Relaxed structures: CdGeSe3

In a sheet of CdGeSe3, every Cd atom was replaced by Mg, Ca, Zn or Hg. Each began in the structure of CdGeSe3, and the atoms and the in-plane lattice relaxed within its symmetry.

A sheet of CdGeSe3, relaxed in PBEsol:
5
Lattice="3.7107 0 0 -1.8553 3.2135 0 0 0 19.3787" pbc="T T F"
Se 1.855 1.071 6.464
Ge 0 2.142 7.872
Se 0 0 9.487
Cd 1.855 1.071 11.456
Se 0 2.142 12.998

A sheet of MgGeSe3, relaxed in PBEsol:
5
Lattice="3.664 0 0 -1.832 3.1731 0 0 0 19.4396" pbc="T T F"
Se 1.832 1.058 6.466
Ge 0 2.115 7.881
Se 0 0 9.512
Mg 1.832 1.058 11.452
Se 0 2.115 12.937

A sheet of CaGeSe3, unstable to distortion according to a learned potential, relaxed in PBEsol:
5
Lattice="3.7514 0 0 -1.8757 3.2488 0 0 0 19.7783" pbc="T T F"
Se 1.876 1.083 6.527
Ge 0 2.166 7.912
Se 0 0 9.555
Ca 1.876 1.083 11.637
Se 0 2.166 13.446

A sheet of ZnGeSe3, unstable to distortion according to a learned potential, relaxed in PBEsol:
5
Lattice="3.6561 0 0 -1.8281 3.1663 0 0 0 19.4638" pbc="T T F"
Se 1.828 1.055 6.529
Ge 0 2.111 7.966
Se 0 0 9.553
Zn 1.828 1.055 11.55
Se 0 2.111 12.71

A sheet of HgGeSe3, unstable to distortion according to a learned potential, relaxed in PBEsol (doubtful):
5
Lattice="3.7403 0 0 -1.8702 3.2392 0 0 0 19.8025" pbc="T T F"
Se 1.87 1.08 6.652
Ge 0 2.159 8.055
Se 0 0 9.67
Hg 1.87 1.08 11.606
Se 0 2.159 13.152

A sheet of MgGeSe3, held on the lattice of CdGeSe3, relaxed in PBEsol:
5
Lattice="3.7108 0 0 -1.8554 3.2137 0 0 0 19.3787" pbc="T T F"
Se 1.855 1.071 6.495
Ge 0 2.142 7.897
Se 0 0 9.519
Mg 1.855 1.071 11.459
Se 0 2.142 12.909
